Relaxed structures: In2CS

Biaxial strain was applied to In2CS in the (0001) plane. Positive strain is tensile. Indices refer to the conventional cell of the ordered crystal (P3m1). The atoms and the rest of the lattice relaxed, so that the only stress is the imposed one.

In2CS (P3m1), -1% biaxial strain in the (0001) plane, relaxed in PBEsol (VASP):
{"group": "P3m1", "cell": {"a": 3.752, "c": 6.653}, "sites": [["C", "1a", 0, 0, 0.8817], ["In", "1a", 0, 0, 0.559], ["In", "1c", "2/3", "1/3", 0.9472], ["S", "1c", "2/3", "1/3", 0.3602]]}

In2CS (P3m1), +1% biaxial strain in the (0001) plane, relaxed in PBEsol (VASP):
{"group": "P3m1", "cell": {"a": 3.828, "c": 6.59}, "sites": [["C", "1a", 0, 0, 0.8837], ["In", "1a", 0, 0, 0.5569], ["In", "1c", "2/3", "1/3", 0.9454], ["S", "1c", "2/3", "1/3", 0.362]]}

In2CS (P3m1), +2% biaxial strain in the (0001) plane, relaxed in PBEsol (VASP):
{"group": "P3m1", "cell": {"a": 3.866, "c": 6.558}, "sites": [["C", "1a", 0, 0, 0.8846], ["In", "1a", 0, 0, 0.5558], ["In", "1c", "2/3", "1/3", 0.9448], ["S", "1c", "2/3", "1/3", 0.3628]]}

In2CS (P3m1), +2% biaxial strain in the (0001) plane, other dimensions held, relaxed in PBEsol (VASP):
{"group": "P3m1", "cell": {"a": 3.866, "c": 6.621}, "sites": [["C", "1a", 0, 0, 0.8834], ["In", "1a", 0, 0, 0.5566], ["In", "1c", "2/3", "1/3", 0.9442], ["S", "1c", "2/3", "1/3", 0.3639]]}
